Relaxed structures: Ni2SiO4

Hydrostatic pressure was applied to Ni2SiO4. The atoms and the lattice relaxed at each pressure.

Ni2SiO4 (Fd-3m), spin-polarized, relaxed in HSE06 (VASP):
{"group": "Fd-3m", "origin": 2, "cell": {"a": 8.048}, "sites": [["Ni", "16d", 0, 0, 0.5], ["O", "32e", 0.0063, 0.0063, 0.2437], ["Si", "8a", 0.125, 0.125, 0.125]]}

Ni2SiO4 (Fd-3m), at 5 GPa, spin-polarized, relaxed in HSE06 (VASP):
{"group": "Fd-3m", "origin": 2, "cell": {"a": 7.991}, "sites": [["Ni", "16d", 0, 0, 0.5], ["O", "32e", 0.006, 0.006, 0.244], ["Si", "8a", 0.125, 0.125, 0.125]]}

Ni2SiO4 (Fd-3m), at 5 GPa, spin-polarized, relaxed in PBEsol (VASP):
{"group": "Fd-3m", "origin": 2, "cell": {"a": 7.965}, "sites": [["Ni", "16c", 0, 0, 0], ["O", "32e", 0.0049, 0.0049, 0.7451], ["Si", "8b", 0.125, 0.125, 0.625]]}

Ni2SiO4 (Fd-3m), at 5 GPa, spin-polarized, relaxed in r2SCAN (VASP):
{"group": "Fd-3m", "origin": 2, "cell": {"a": 7.987}, "sites": [["Ni", "16c", 0, 0, 0], ["O", "32e", 0.0058, 0.0058, 0.7442], ["Si", "8b", 0.125, 0.125, 0.625]]}

Ni2SiO4 (Fd-3m), at 10 GPa, spin-polarized, relaxed in HSE06 (VASP):
{"group": "Fd-3m", "origin": 2, "cell": {"a": 7.94}, "sites": [["Ni", "16c", 0, 0, 0], ["O", "32e", 0.0058, 0.0058, 0.7442], ["Si", "8b", 0.125, 0.125, 0.625]]}

Ni2SiO4 (Fd-3m), at 10 GPa, spin-polarized, relaxed in PBEsol (VASP):
{"group": "Fd-3m", "origin": 2, "cell": {"a": 7.913}, "sites": [["Ni", "16d", 0, 0, 0.5], ["O", "32e", 0.0046, 0.0046, 0.2454], ["Si", "8a", 0.125, 0.125, 0.125]]}

Ni2SiO4 (Fd-3m), at 10 GPa, spin-polarized, relaxed in r2SCAN (VASP):
{"group": "Fd-3m", "origin": 2, "cell": {"a": 7.935}, "sites": [["Ni", "16d", 0, 0, 0.5], ["O", "32e", 0.0056, 0.0056, 0.2444], ["Si", "8a", 0.125, 0.125, 0.125]]}

Ni2SiO4 (Fd-3m), at 20 GPa, spin-polarized, relaxed in HSE06 (VASP):
{"group": "Fd-3m", "origin": 2, "cell": {"a": 7.848}, "sites": [["Ni", "16d", 0, 0, 0.5], ["O", "32e", 0.0054, 0.0054, 0.2446], ["Si", "8a", 0.125, 0.125, 0.125]]}

Ni2SiO4 (Fd-3m), at 20 GPa, spin-polarized, relaxed in PBEsol (VASP):
{"group": "Fd-3m", "origin": 2, "cell": {"a": 7.822}, "sites": [["Ni", "16d", 0, 0, 0.5], ["O", "32e", 0.0043, 0.0043, 0.2457], ["Si", "8a", 0.125, 0.125, 0.125]]}

Ni2SiO4 (Fd-3m), at 20 GPa, spin-polarized, relaxed in r2SCAN (VASP):
{"group": "Fd-3m", "origin": 2, "cell": {"a": 7.845}, "sites": [["Ni", "16d", 0, 0, 0.5], ["O", "32e", 0.0052, 0.0052, 0.2448], ["Si", "8a", 0.125, 0.125, 0.125]]}
